Sn3Si5C4Ge4 (Pm)

The starting structure is that of SiC (P6_3mc), with 3/8 of the Si replaced by Sn and 1/2 of the C replaced by Ge in one ordered arrangement.

VASP relaxed the cell in PBEsol, with PBE PAW potentials (C, Si, Ge_d, Sn_d), a 520 eV cutoff, Gaussian smearing of 0.1 eV. A copy was also relaxed with the machine-learned potential PET-OMat-S.

Computing times, on virtual CPUs of a shared server
Method | k-points | One run
PBEsol (VASP) | 6×10×2 | 2.9 min on 6 CPUs
TPSS (VASP) | 6×10×2 | 4.5 min on 12 CPUs
PET-OMat-S | n/a | under 1 s on 1 CPU
One run is the wall time to compute the 16-atom cell from scratch, at fixed geometry with those k-points, plus any analysis of its bands, orbitals and charges, which differs between methods.

A machine-learned potential finds that this structure, once disturbed, distorts and gains at least 66 meV per atom. The density of states is a broadened average over interpolated bands, and can be 20% or more from the value at the Fermi level itself. The formation energy's elemental references include diamond-cubic C.

Formation energy (eV/atom): PBEsol gives 0.358, PET-OMat-S gives 0.391
Volume per atom (Å³): PBEsol gives 16.73, PET-OMat-S gives 17.59
Density of states within 0.4 eV of E_F (states/eV per atom): PBEsol gives 0.29

It has no band gap in PBEsol.

At 0 K, PET-OMat-S finds it unstable, with imaginary vibration at the zone centre (down to 34i cm⁻¹). In PBEsol it is unstable against its elements.

Monoclinic, Pm (No. 6), with a = 5.554 Å, b = 3.141 Å, c = 15.528 Å, β = 98.7°
C 1b (0.238, 1/2, 0.2244), 1a (0.320, 0, 0.7611), 1a (0.707, 0, 0.2572), 1b (0.820, 1/2, 0.7585)
Si 1b (0.107, 1/2, 0.1087), 1a (0.006, 0, 0.7958), 1b (0.731, 1/2, 0.6342), 1b (0.555, 1/2, 0.2817), 1b (0.501, 1/2, 0.7951)
Ge 1a (0.839, 0, 0.5129), 1a (0.138, 0, 0.9603), 1b (0.433, 1/2, 0.4303), 1b (0.517, 1/2, 0.9523)
Sn 1a (0.303, 0, 0.6103), 1a (0.093, 0, 0.3021), 1a (0.694, 0, 0.1111)